Computed properties of NaRb2Ag3BiSb (R3m)

This crystal was built from CsRb2Ag3Bi2 (R-3m) by replacing 50% of the Bi by Sb in an ordered pattern, then replacing Cs by Na.

How was it computed?
Structure relaxed by PBEsol in the program VASP. Relaxed separately: the hybrid HSE06 (VASP), the machine-learned potential PET-OMat-S and r2SCAN (VASP).

Computing times, on virtual CPUs of a shared Intel Xeon server
Method | k-points | One run
PBEsol (VASP) | 5×5×5 | 2.3 min on 1 CPU
r2SCAN (VASP) | 5×5×5 | 3.2 min on 2 CPUs
DD-RSH-CAM (VASP) | 3×3×3 | 2.5 min on 12 CPUs
HSE06 (VASP) | 3×3×3 | 4.1 min on 16 CPUs
PET-OMat-S | n/a | under 1 s on 1 CPU
One run is the wall time to compute the 8-atom cell from scratch, at fixed geometry with those k-points, plus any analysis of its bands, orbitals and charges, which differs between methods. One run of DD-RSH-CAM (VASP) leaves out the run for its permittivity. Semilocal runs correct the energies, forces and stresses of HSE06 (VASP) for a coarse k-mesh, and a single run's time leaves them out.

An atom moved by 1.0 Å as the cell relaxed, so its bonds may not be those that it was built with. Spin-orbit coupling is left out of the properties listed below, though the crystal holds Bi and Sb. The HSE06 k-mesh is coarse, which can put its gap about 0.05 eV off.

Where are the atoms?
Trigonal, R3m (No. 160, hexagonal axes), with a = 6.236 Å, c = 23.297 Å
Rb 3a (0, 0, 0.4148), 3a (0, 0, 0.5924)
Ag 9b (0.3256, 0.1628, 0.1740)
Na 3a (0, 0, 0.9552)
Sb 3a (0, 0, 0.2630)
Bi 3a (0, 0, 0.7526)

What does the calculation predict?
Property | PBEsol | HSE06 | PET-OMat-S | r2SCAN
Band gap (eV) | 0.94 | 1.43 | n/a | 1.33
Formation energy (eV/atom) | −0.181 | −0.278 | −0.217 | −0.283
Volume per atom (Å³) | 32.69 | 35.90 | 36.39 | 34.53
Bulk modulus (GPa) | n/a | n/a | 8 | n/a
Harmonic-mean electron mass (m_e) | 0.253 | 0.255 | n/a | 0.286
Harmonic-mean hole mass (m_e) | 1.04 | 1.32 | n/a | 1.20
Highest TO phonon at Γ (cm⁻¹) | 191 | n/a | 178 | n/a

In PBEsol the gap is indirect.

What is known of its stability?
At 0 K, PBEsol finds almost no stiffness against one strain.